Crystal record: Al4NP2As (Pmm2)

The starting structure is that of AlP (F-43m), with 1/4 of the P replaced by As and 1/4 of the P replaced by N in one ordered arrangement.

Our DFT code relaxed the cell in HSE06, with our DFT code's soft PAW datasets, plane waves to 420 eV, Gaussian smearing of 0.02 eV. A copy was also relaxed with r2SCAN (our DFT code) and r2SCAN+SOC (our DFT code).

Computing times, on virtual CPUs of a shared Intel Xeon server
Method | k-points | One run
HSE06 (our DFT code) | 7×7×3 | 1.8 min on 2 CPUs
HSE06 (VASP) | 4×4×2 | not given
r2SCAN (our DFT code) | 7×7×3 | 79 s on 1 CPU
r2SCAN+SOC (our DFT code) | 7×7×3 | 90 s on 1 CPU
mBEEF (VASP) | 7×7×3 | not given
r2SCAN0 (our DFT code) | 4×4×2 | 1.8 min on 1 CPU
One run is the wall time to compute the 8-atom cell from scratch, at fixed geometry with those k-points, plus any analysis of its bands, orbitals and charges, which differs between methods. Semilocal runs correct the energies, forces and stresses of HSE06 (VASP) and r2SCAN0 (our DFT code) for a coarse k-mesh, and a single run's time leaves them out.

The formation energy's elemental references include orthorhombic P.

Property | Method and value
Band gap (eV) | HSE06 gives 1.53, r2SCAN gives 1.22, r2SCAN+SOC gives 1.18
Formation energy (eV/atom) | HSE06 gives −0.669, r2SCAN gives −0.708, r2SCAN+SOC gives −0.708
Volume per atom (Å³) | HSE06 gives 17.85, r2SCAN gives 17.90, r2SCAN+SOC gives 17.90

In HSE06 the gap is direct; the valence edge is mainly As p and P p; the conduction edge is mainly Al p, Al s and P s. r2SCAN0 typically makes a semiconductor's gap 0.7 eV too wide. The hybrid r2SCAN0 in our DFT code disagrees on the band gap, giving 2.45 eV. All-electron PBEsol in the program FLEUR disagrees on the band gap, giving 0.76 eV. RPA@r2SCAN in the program VASP has no result, as it didn't converge within the allowed steps. The cohesive energies that follow leave out zero-point motion and spin-orbit coupling. Auxiliary-field quantum Monte Carlo (AFQMC, in our DFT code with VASP) gives a cohesive energy of 4.37 ± 0.05 eV/atom at the HSE06 geometry, while PBEsol gives 4.55, r2SCAN gives 4.31, Hartree-Fock gives 2.58 and the RPA on Hartree-Fock's orbitals gives 3.99.

At 0 K, PBEsol in our DFT code finds no imaginary vibration at the zone centre.

Orthorhombic, Pmm2 (No. 25), with a = 3.730 Å, b = 3.733 Å, c = 10.255 Å
N 1b (0, 1/2, 0.1304)
Al 1a (0, 0, 0.0508), 1d (1/2, 1/2, 0.7584), 1a (0, 0, 0.4820), 1d (1/2, 1/2, 0.2087)
P 1b (0, 1/2, 0.6202), 1c (1/2, 0, 0.3453)
As 1c (1/2, 0, 0.9041)